Computed properties of YZrAs (P4/nmm)

The starting structure is a calculated one from the Alexandria database (agm001021888).

Our DFT code relaxed the cell in r2SCAN, with our DFT code's soft PAW datasets, plane waves to 500 eV, Gaussian smearing of 0.1 eV. That geometry also served for the hybrid HSE06 (our DFT code). A copy was also relaxed with PBEsol (our DFT code) and the machine-learned potential PET-OMAD-S.

Computing times, on virtual CPUs of a shared AMD EPYC server
Method | k-points | One run
r2SCAN (our DFT code) | 8×8×5 | 44 s on 1 CPU
r2SCAN (VASP) | 8×8×5 | not given
PBEsol (our DFT code) | 8×8×5 | 26 s on 1 CPU
r2SCAN (our DFT code, second run) | 8×8×5 | 28 s on 1 CPU
r2SCAN-L (VASP) | 8×8×5 | not given
MS0 (VASP) | 8×8×5 | not given
HSE06 (our DFT code) | 8×8×5 | 54 s on 6 CPUs
PET-OMAD-S | n/a | under 1 s on 1 CPU
One run is the wall time to compute the 6-atom cell from scratch, at fixed geometry with those k-points, plus any analysis of its bands, orbitals and charges, which differs between methods.

HSE06 tends to make a metal's bands too wide and its moments too large, so a GGA is often nearer to measurement. The density of states is a broadened average over interpolated bands, and can be 20% or more from the value at the Fermi level itself.

The crystal is tetragonal (P4/nmm). Its primitive cell in POSCAR format:
YZrAs
1.0
4.1218 0 0
0 4.1218 0
0 0 7.9071
As Y Zr
2 2 2
Direct
0.5 0 0.7394
0 0.5 0.2606
0.5 0 0.3565
0 0.5 0.6435
0 0 0
0.5 0.5 0

At 0 K, PBEsol finds no imaginary vibration at the zone centre.

Property | Method and value
Formation energy (eV/atom) | r2SCAN gives −1.154, PBEsol gives −1.071, PET-OMAD-S gives −1.084
Volume per atom (Å³) | r2SCAN gives 22.39, PBEsol gives 21.63, PET-OMAD-S gives 21.56
Bulk modulus (GPa) | PBEsol gives 100, PET-OMAD-S gives 92
Density of states at E_F (states/eV per atom) | r2SCAN gives 0.83, HSE06 gives 0.69, PBEsol gives 0.94
Shear modulus (GPa) | PBEsol gives 53, PET-OMAD-S gives 53
Debye temperature from elasticity (K) | PBEsol gives 340, PET-OMAD-S gives 339
Highest phonon at Γ (cm⁻¹) | PBEsol gives 266, PET-OMAD-S gives 262

It has no band gap in r2SCAN, and the states at the Fermi level are mainly Y d and Zr d. It has none in HSE06 either.